Relaxed structures: W2C

In W2C, one W atom in 18 was replaced by Mg or Sb. All runs used one cell of 27 atoms, in which the atoms and the lattice relaxed.

W2C (P-31m), relaxed in r2SCAN+D3(BJ)-ATM:
{"group": "P-31m", "cell": {"a": 5.215, "c": 4.738}, "sites": [["C", "1a", 0, 0, 0], ["C", "2d", "1/3", "2/3", 0.5], ["W", "6k", 0, 0.3331, 0.2466]]}

Mg substituting for W in W2C (P-31m), 1 in 18, relaxed in r2SCAN:
27
Lattice="2.5953 -4.5215 -4.7632 -5.2298 0 -4.7848 2.5953 4.5215 -4.7632" pbc="T T T"
W 3.437 0 -10.775
W -1.787 -3.027 -10.72
W 0.879 -1.581 -10.672
W -1.748 0 -10.725
W 0.879 1.581 -10.672
W -1.787 3.027 -10.72
C 0.02 0 -9.595
C 5.124 0 -9.549
W 1.723 0 -8.351
W -0.877 -1.459 -8.335
W -0.877 1.459 -8.335
C -0.029 -2.975 -7.151
C -2.643 -1.521 -7.169
C -2.643 1.521 -7.169
C -0.029 2.975 -7.151
C 2.6 -1.501 -7.116
C 2.6 1.501 -7.116
W -1.698 0 -6.014
W 0.868 -1.508 -5.92
W 0.868 1.508 -5.92
C -0.03 0 -4.741
Mg -3.472 0 -3.655
W 1.691 -2.989 -3.628
W -0.889 -1.551 -3.589
W 1.699 0 -3.567
W -0.889 1.551 -3.589
W 1.691 2.989 -3.628

Mg substituting for W in W2C (P-31m), 1 in 18, relaxed in PBEsol:
27
Lattice="2.5838 -4.4989 -4.7534 -5.2077 0 -4.7756 2.5838 4.4989 -4.7534" pbc="T T T"
W -1.781 -3.013 -10.702
W 0.87 -1.566 -10.657
W -1.742 0 -10.704
W 3.421 0 -10.748
W 0.87 1.566 -10.657
W -1.781 3.013 -10.702
C 0.016 0 -9.57
C 5.104 0 -9.527
W -0.874 -1.454 -8.319
W 1.716 0 -8.334
W -0.874 1.454 -8.319
C -2.631 -1.511 -7.153
C -2.631 1.511 -7.153
C -0.028 -2.963 -7.138
C 2.586 -1.493 -7.103
C 2.586 1.493 -7.103
C -0.028 2.963 -7.138
W -1.695 0 -6.001
W 0.862 -1.5 -5.909
W 0.862 1.5 -5.909
C -0.028 0 -4.734
W 1.686 -2.977 -3.616
W -0.882 -1.539 -3.578
Mg -3.458 0 -3.648
W 1.697 0 -3.562
W -0.882 1.539 -3.578
W 1.686 2.977 -3.616

Mg substituting for W in W2C (P-31m), 1 in 18, relaxed in r2SCAN+D3(BJ)-ATM:
27
Lattice="2.5911 -4.5128 -4.7553 -5.2195 0 -4.776 2.5911 4.5128 -4.7553" pbc="T T T"
W 3.432 0 -10.756
W -1.781 -3.02 -10.7
W 0.878 -1.577 -10.655
W -1.743 0 -10.707
W 0.878 1.577 -10.655
W -1.781 3.02 -10.7
C 0.022 0 -9.577
C 5.118 0 -9.532
W -0.875 -1.458 -8.322
W 1.722 0 -8.337
W -0.875 1.458 -8.322
C -2.637 -1.518 -7.157
C -2.637 1.518 -7.157
C -0.029 -2.971 -7.14
C 2.596 -1.499 -7.104
C 2.596 1.499 -7.104
C -0.029 2.971 -7.14
W -1.695 0 -6.003
W 0.866 -1.506 -5.91
W 0.866 1.506 -5.91
C -0.029 0 -4.734
W 1.689 -2.984 -3.621
W -0.888 -1.547 -3.583
Mg -3.465 0 -3.648
W 1.697 0 -3.562
W -0.888 1.547 -3.583
W 1.689 2.984 -3.621

Mg substituting for W in W2C (P-31m), 1 in 18, relaxed in HSE06:
27
Lattice="2.5851 -4.5028 -4.7491 -5.2099 0 -4.7711 2.5851 4.5028 -4.7491" pbc="T T T"
W -1.782 -3.015 -10.69
W -1.739 0 -10.701
W 3.423 0 -10.748
W -1.782 3.015 -10.69
W 0.875 -1.572 -10.644
W 0.875 1.572 -10.644
C 0.021 0 -9.566
C 5.098 0 -9.526
W -0.875 -1.451 -8.309
W 1.715 0 -8.324
W -0.875 1.451 -8.309
C -0.026 -2.959 -7.131
C -2.632 -1.513 -7.145
C 2.589 -1.495 -7.095
C -2.632 1.513 -7.145
C 2.589 1.495 -7.095
C -0.026 2.959 -7.131
W -1.692 0 -5.998
W 0.867 -1.501 -5.904
W 0.867 1.501 -5.904
C -0.031 0 -4.728
W 1.688 -2.977 -3.612
W -0.884 -1.549 -3.578
Mg -3.463 0 -3.643
W 1.684 0 -3.551
W -0.884 1.549 -3.578
W 1.688 2.977 -3.612

Sb substituting for W in W2C (P-31m), 1 in 18, relaxed in r2SCAN:
27
Lattice="2.5593 -4.5651 -4.7559 -5.3046 0 -4.8591 2.5593 4.5651 -4.7559" pbc="T T T"
W -1.938 -3.025 -10.837
W -1.887 0 -10.757
W 3.291 0 -10.842
W -1.938 3.025 -10.837
W 0.776 -1.61 -10.694
W 0.776 1.61 -10.694
C -0.051 0 -9.691
C 4.897 0 -9.697
W 1.674 0 -8.391
W -0.932 -1.379 -8.318
W -0.932 1.379 -8.318
C -2.722 -1.548 -7.226
C -2.722 1.548 -7.226
C -0.056 -2.896 -7.124
C 2.566 -1.473 -7.124
C 2.566 1.473 -7.124
C -0.056 2.896 -7.124
W -1.8 0 -5.969
W 0.841 -1.462 -5.913
W 0.841 1.462 -5.913
C -0.085 0 -4.7
Sb -3.617 0 -3.803
W 1.678 -3.017 -3.649
W -0.907 -1.603 -3.604
W -0.907 1.603 -3.604
W 1.678 3.017 -3.649
W 1.664 0 -3.509

Sb substituting for W in W2C (P-31m), 1 in 18, relaxed in PBEsol:
27
Lattice="2.5531 -4.5342 -4.75 -5.2783 0 -4.8457 2.5531 4.5342 -4.75" pbc="T T T"
W -1.92 -3.006 -10.812
W 3.293 0 -10.811
W -1.92 3.006 -10.812
W 0.776 -1.586 -10.686
W -1.864 0 -10.738
W 0.776 1.586 -10.686
C -0.05 0 -9.651
C 4.903 0 -9.664
W 1.666 0 -8.374
W -0.927 -1.388 -8.312
W -0.927 1.388 -8.312
C -2.705 -1.533 -7.207
C -2.705 1.533 -7.207
C -0.05 -2.892 -7.118
C 2.555 -1.465 -7.116
C 2.555 1.465 -7.116
C -0.05 2.892 -7.118
W -1.786 0 -5.973
W 0.838 -1.461 -5.906
W 0.838 1.461 -5.906
C -0.078 0 -4.707
Sb -3.573 0 -3.79
W 1.672 -2.998 -3.634
W -0.894 -1.586 -3.596
W -0.894 1.586 -3.596
W 1.672 2.998 -3.634
W 1.665 0 -3.513

Sb substituting for W in W2C (P-31m), 1 in 18, relaxed in r2SCAN+D3(BJ)-ATM:
27
Lattice="2.5555 -4.5544 -4.7486 -5.2935 0 -4.8498 2.5555 4.5544 -4.7486" pbc="T T T"
W -1.931 -3.017 -10.817
W 3.288 0 -10.822
W -1.931 3.017 -10.817
W 0.778 -1.604 -10.677
W -1.882 0 -10.736
W 0.778 1.604 -10.677
C -0.049 0 -9.673
C 4.893 0 -9.681
W 1.675 0 -8.378
W -0.929 -1.377 -8.305
W -0.929 1.377 -8.305
C -2.715 -1.546 -7.213
C -2.715 1.546 -7.213
C -0.055 -2.893 -7.115
C 2.562 -1.469 -7.111
C 2.562 1.469 -7.111
C -0.055 2.893 -7.115
W -1.796 0 -5.959
W 0.84 -1.46 -5.903
W 0.84 1.46 -5.903
C -0.084 0 -4.693
Sb -3.607 0 -3.796
W 1.675 -3.011 -3.643
W -0.904 -1.599 -3.598
W -0.904 1.599 -3.598
W 1.675 3.011 -3.643
W 1.66 0 -3.504

Sb substituting for W in W2C (P-31m), 1 in 18, relaxed in HSE06:
27
Lattice="2.5499 -4.542 -4.739 -5.2831 0 -4.8406 2.5499 4.542 -4.739" pbc="T T T"
W -1.934 -3.011 -10.795
W 3.296 0 -10.794
W -1.934 3.011 -10.795
W 0.773 -1.579 -10.673
W -1.878 0 -10.729
W 0.773 1.579 -10.673
C -0.052 0 -9.647
C 4.887 0 -9.645
W 1.67 0 -8.361
W -0.93 -1.371 -8.288
W -0.93 1.371 -8.288
C -2.713 -1.537 -7.193
C -2.713 1.537 -7.193
C -0.05 -2.887 -7.106
C 2.552 -1.468 -7.099
C 2.552 1.468 -7.099
C -0.05 2.887 -7.106
W 0.839 -1.461 -5.897
W -1.795 0 -5.944
W 0.839 1.461 -5.897
C -0.08 0 -4.694
Sb -3.599 0 -3.78
W 1.676 -3.003 -3.623
W -0.903 -1.591 -3.591
W -0.903 1.591 -3.591
W 1.676 3.003 -3.623
W 1.649 0 -3.492
